Crystal record: GaAlN2O8 (C2)

The starting structure is that of GaPO4 (C222_1), with P replaced by N and half of the Ga replaced by Al in one ordered arrangement.

Structure relaxed by PBE in the program VASP. Also run on that structure: G0W0@PBE (VASP) and mBJ (VASP). Relaxed separately: the machine-learned potential SevenNet-0.

The G0W0@PBE k-mesh misses a band edge, which was reached by a step of 0.12 eV along the PBE bands.

The crystal is monoclinic (C2). Its primitive cell in extended XYZ format, in Å:
12
Lattice="-4.4871 0 0 0.1573 -4.4843 0 0.0452 0.0468 6.6205" pbc="T T T"
N -1.377 -1.426 1.68
N -2.908 -3.012 4.941
O -3.459 -3.609 3.826
O -0.891 -0.934 0.477
O -3.383 -3.515 6.144
O -1.531 -3.229 4.936
O -0.799 -0.855 2.795
O -1.112 -2.794 1.685
O -3.179 -1.663 4.859
O -2.734 -1.203 1.761
Al -3.551 -0.859 3.31
Ga -0.809 -3.551 0

Al has 4 O at 1.78 to 1.81 Å; Ga has 4 O at 1.87 to 1.93 Å; N has 4 O at 1.38 to 1.39 Å.

Property | Method and value
Band gap (eV) | PBE gives 4.20, G0W0@PBE gives 6.99, mBJ gives 6.88
Formation energy (eV/atom) | PBE gives −0.776, SevenNet-0 gives −0.819
Volume per atom (Å³) | PBE gives 11.10, SevenNet-0 gives 11.24
Mean static permittivity | PBE gives 6.4
Bulk modulus (GPa) | PBE gives 45, SevenNet-0 gives 37
Harmonic-mean electron mass (m_e) | PBE gives 0.641, mBJ gives 0.803
Mean electronic permittivity | PBE gives 2.99

In PBE the gap is nearly direct; the valence edge is mainly O p; the conduction edge is mainly Ga s and O p.

At 0 K, PBE finds no imaginary vibration at the zone centre.

Computing times, on virtual CPUs of a shared server
Method | k-points | One run
PBE (VASP) | 5×5×4 | not given
mBJ (VASP) | 5×5×4 | not given
HSE06@PBE (GPAW) | 3×3×2 | 4.7 min on 2 CPUs
G0W0@PBE (VASP) | 3×3×2 | not given
SevenNet-0 | n/a | under 1 s on 1 CPU
One run is the wall time to compute the 12-atom cell from scratch, at fixed geometry with those k-points, plus any analysis of its bands, orbitals and charges, which differs between methods.